NdCo2Cd10 (Cmcm)

The starting structure is that of CeFe2Al10 (Cmcm), with Ce replaced by Nd, Fe replaced by Co, and Al replaced by Cd.

Method
VASP relaxed the atoms and the lattice in PBE, with PBE PAW potentials (Co, Cd, Nd_3), a 520 eV cutoff, Gaussian smearing of 0.1 eV and 4×4×3 k-points along the computed cell's own vectors. The spins are collinear and spin–orbit coupling is left out, so no moment has an orbital part. An atom's moment is the part within a sphere round it, so the atoms' moments needn't add up to the cell's. In a test, such moments on V to Ni lay typically 0.2 to 0.4 μB from measured ordered moments. In a test, a search of spin orders like the one below ended with antiparallel spins for three in four known antiferromagnets, and with parallel ones for seven in eight ferromagnets.

Computing times, on virtual CPUs of a shared server
Method | k-points | Work | Runs | Total CPU time
PBE (VASP) | 4×4×3 | 1 cell of 26 atoms, relaxed | 4 | 4.9 h
A total includes any relaxation, mostly from another method's geometry, and further runs for band edges, spin states, other properties or references, whose cells and meshes can differ.

The 4f electrons of Nd are frozen in the core, as in Nd³⁺, so no computed moment includes theirs. By Hund's rules the free ion has 3.27 μB, from spin and orbit together, and a crystal's field can lower that. The PBE formation energy is against the pure elements, each relaxed by the same method, and has no fitted corrections. In a test on known compounds, such values lay typically 0.05 eV per atom from measured enthalpies, and over 0.18 in one case of ten. It doesn't show whether the crystal is stable against other compounds.

Structure
The crystal is orthorhombic, Cmcm (No. 63), with a = 9.755 Å, b = 11.526 Å, c = 9.646 Å. These and the sites are of the conventional cell, and the computed one has 26 atoms.

Element | Site | Position | Spin moment in PBE, without the 4f electrons of Nd (μB)
Co | 8d | 1/4, 1/4, 0 | 1.22
Cd | 8g | 0.2198, 0.3611, 1/4 | −0.01
Cd | 8g | 0.3418, 0.1297, 1/4 | 0.00
Cd | 8f | 0, 0.1453, 0.5958 | 0.00
Cd | 8f | 0, 0.3690, 0.0364 | 0.00
Cd | 8e | 0.2285, 0, 0 | −0.01
Nd | 4c | 0, 0.1297, 1/4 | 0.04

Results
Property | Method and value
Net spin moment of the 26-atom cell, without the 4f electrons of Nd | PBE gives 5.00 μB
Formation energy | PBE gives −0.004 eV/atom
Volume | PBE gives 20.86 Å³ per atom

In PBE the state given has parallel spins, and no gap or one of under 0.1 eV. Its spins started with sizes of 2.5 μB on Co. The crystal was first relaxed from a start with parallel spins, and two other patterns of signs were then tried at that geometry. The first state is the one given. The nearest other had antiparallel spins that cancel, and lay 2 meV per atom of Co above it. So small a difference leaves the true order open. The relaxation kept the symmetry of the atoms and their starting spins. Any distortions of under 0.02 Å were then averaged out.